Relaxed structures: NaTaBr6

Sheets with different numbers of (010) layers were taken from layered NaTaBr6, stacked as in the bulk. Indices refer to the conventional cell of the ordered crystal (C2/m). Each sheet stands free in vacuum, and its atoms and in-plane lattice relaxed.

NaTaBr6 (C2/m), relaxed in HSE06+D3 (VASP):
{"group": "C2/m", "cell": {"a": 7.043, "b": 11.568, "c": 6.756, "beta": 108.28}, "sites": [["Br", "4i", 0.2378, 0.5, 0.2942], ["Br", "8j", 0.2027, 0.3441, 0.733], ["Na", "2a", 0, 0, 0], ["Ta", "2d", 0, 0.5, 0.5]]}

NaTaBr6 (C2/m), relaxed in rVV10 (our DFT code):
{"group": "C2/m", "cell": {"a": 6.958, "b": 11.159, "c": 6.668, "beta": 107.79}, "sites": [["Br", "4i", 0.2476, 0.5, 0.2893], ["Br", "8j", 0.2055, 0.3351, 0.7389], ["Na", "2a", 0, 0, 0], ["Ta", "2d", 0, 0.5, 0.5]]}

NaTaBr6 (C2/m), relaxed in r2SCAN+D3(BJ) (our DFT code):
{"group": "C2/m", "cell": {"a": 6.903, "b": 11.294, "c": 6.666, "beta": 107.67}, "sites": [["Br", "4i", 0.2416, 0.5, 0.2861], ["Br", "8j", 0.2071, 0.3397, 0.7335], ["Na", "2a", 0, 0, 0], ["Ta", "2d", 0, 0.5, 0.5]]}

A sheet of NaTaBr6 (C2/m), 1 layer, relaxed in HSE06+D3 (VASP):
8
Lattice="6.8942 0.0344 0 -2.1652 6.5455 0 0 0 16.6796" pbc="T T F"
Br 1.337 1.861 6.53
Br 3.392 4.719 6.53
Na 0 0 8.34
Br 4.387 1.836 8.34
Ta 2.365 3.29 8.34
Br 0.342 4.743 8.34
Br 1.337 1.861 10.149
Br 3.392 4.719 10.149

A sheet of NaTaBr6 (C2/m), 1 layer, relaxed in rVV10 (our DFT code):
8
Lattice="6.8256 0.0481 0 -2.1302 6.4848 0 0 0 16.6796" pbc="T T F"
Br 1.306 1.817 6.5
Br 3.389 4.716 6.5
Na 0 0 8.34
Br 4.406 1.787 8.34
Ta 2.348 3.266 8.34
Br 0.289 4.746 8.34
Br 1.306 1.817 10.179
Br 3.389 4.716 10.179

A sheet of NaTaBr6 (C2/m), 1 layer, relaxed in r2SCAN+D3(BJ) (our DFT code):
8
Lattice="6.8011 0.0596 0 -2.1116 6.4653 0 0 0 16.6796" pbc="T T F"
Br 1.315 1.829 6.527
Br 3.375 4.695 6.527
Na 0 0 8.34
Br 4.377 1.802 8.34
Ta 2.345 3.262 8.34
Br 0.312 4.723 8.34
Br 1.315 1.829 10.153
Br 3.375 4.695 10.153

A sheet of NaTaBr6 (C2/m), 2 layers, relaxed in HSE06+D3 (VASP):
16
Lattice="6.8055 -0.0076 0 -2.1784 6.6438 0 0 0 22.2604" pbc="T T F"
Br 1.224 1.926 6.411
Br 3.403 4.711 6.411
Br 4.264 1.77 8.208
Ta 2.314 3.318 8.209
Br 0.363 4.866 8.208
Na 0 0 8.256
Br 1.212 1.953 10.025
Br 3.415 4.683 10.025
Br 4.505 1.361 12.236
Br 0.122 5.275 12.236
Na -1.089 3.322 14.005
Ta 3.403 -0.004 14.051
Br 1.452 1.544 14.052
Br 3.175 5.092 14.052
Br 4.492 1.389 15.85
Br 0.135 5.248 15.85

A sheet of NaTaBr6 (C2/m), 2 layers, relaxed in rVV10 (our DFT code):
16
Lattice="6.6979 0.009 0 -2.1282 6.6043 0 0 0 22.2604" pbc="T T F"
Br 1.149 1.913 6.499
Br 3.421 4.7 6.499
Br 4.238 1.692 8.316
Ta 2.285 3.307 8.323
Br 0.331 4.921 8.316
Na 0 0 8.37
Br 1.144 1.948 10.177
Br 3.426 4.666 10.177
Br 4.49 1.363 12.083
Br 0.08 5.25 12.083
Ta 3.349 0.004 13.938
Br 1.395 1.619 13.944
Na -1.064 3.302 13.891
Br 3.174 4.994 13.944
Br 4.485 1.398 15.762
Br 0.084 5.215 15.762

A sheet of NaTaBr6 (C2/m), 2 layers, relaxed in r2SCAN+D3(BJ) (our DFT code):
16
Lattice="6.7121 0.0282 0 -2.1137 6.5425 0 0 0 22.2604" pbc="T T F"
Br 1.211 1.89 6.483
Br 3.387 4.681 6.483
Na 0 0 8.315
Br 4.263 1.734 8.291
Ta 2.299 3.285 8.289
Br 0.335 4.836 8.291
Br 1.197 1.913 10.106
Br 3.401 4.658 10.106
Br 4.458 1.386 12.154
Br 0.14 5.184 12.154
Na -1.057 3.271 13.945
Ta 3.356 0.014 13.971
Br 1.392 1.565 13.97
Br 3.206 5.006 13.97
Br 4.444 1.41 15.778
Br 0.154 5.161 15.778
